Relaxed structures: BaAlGeH

In BaAlGeH, every Al atom was replaced by Sc or Ga. Each began in the structure of BaAlGeH, and the atoms and the lattice relaxed within its symmetry.

BaScGeH (P-6m2), relaxed in PBE (GPAW):
{"group": "P-6m2", "cell": {"a": 4.745, "c": 4.732}, "sites": [["Ba", "1c", "1/3", "2/3", 0], ["Ge", "1f", "2/3", "1/3", 0.5], ["H", "1a", 0, 0, 0], ["Sc", "1b", 0, 0, 0.5]]}

BaGaGeH (P3m1), relaxed in PBE (GPAW):
{"group": "P3m1", "cell": {"a": 4.386, "c": 5.262}, "sites": [["Ba", "1b", "1/3", "2/3", 0.0945], ["Ga", "1a", 0, 0, 0.644], ["Ge", "1c", "2/3", "1/3", 0.5424], ["H", "1a", 0, 0, 0.985]]}

BaScGeH (P3m1), held on the lattice of BaAlGeH, relaxed in PBE (GPAW):
{"group": "P3m1", "cell": {"a": 4.383, "c": 5.25}, "sites": [["Ba", "1b", "1/3", "2/3", 0.0943], ["Ge", "1c", "2/3", "1/3", 0.5295], ["H", "1a", 0, 0, 0.0094], ["Sc", "1a", 0, 0, 0.6328]]}

BaScGeH (P3m1), held on the lattice of BaAlGeH, relaxed in r2SCAN (GPAW):
{"group": "P3m1", "cell": {"a": 4.356, "c": 5.278}, "sites": [["Ba", "1b", "1/3", "2/3", 0.0955], ["Ge", "1c", "2/3", "1/3", 0.5301], ["H", "1a", 0, 0, 0.006], ["Sc", "1a", 0, 0, 0.6344]]}
